Relaxed structures: InGaS2

Biaxial strain was applied to InGaS2 in the (0001) plane. Positive strain is tensile. Indices refer to the conventional cell of the ordered crystal (P-6m2). The atoms and the rest of the lattice relaxed, so that the only stress is the imposed one.

InGaS2 (P-6m2), +0.75% biaxial strain in the (0001) plane, relaxed in PBE+D3(BJ) (GPAW):
{"group": "P-6m2", "cell": {"a": 3.761, "c": 15.756}, "sites": [["Ga", "2g", 0, 0, 0.078], ["In", "2h", "1/3", "2/3", 0.4118], ["S", "2g", 0, 0, 0.3325], ["S", "2h", "1/3", "2/3", 0.1428]]}

InGaS2 (P-6m2), +2.25% biaxial strain in the (0001) plane, relaxed in PBE+D3(BJ) (GPAW):
{"group": "P-6m2", "cell": {"a": 3.817, "c": 15.602}, "sites": [["Ga", "2g", 0, 0, 0.0789], ["In", "2h", "1/3", "2/3", 0.4108], ["S", "2g", 0, 0, 0.3329], ["S", "2h", "1/3", "2/3", 0.1423]]}

InGaS2 (P-6m2), +2.25% biaxial strain in the (0001) plane, other dimensions held, relaxed in PBE+D3(BJ) (GPAW):
{"group": "P-6m2", "cell": {"a": 3.817, "c": 15.828}, "sites": [["Ga", "2g", 0, 0, 0.0779], ["In", "2h", "1/3", "2/3", 0.4118], ["S", "2g", 0, 0, 0.3348], ["S", "2h", "1/3", "2/3", 0.1407]]}
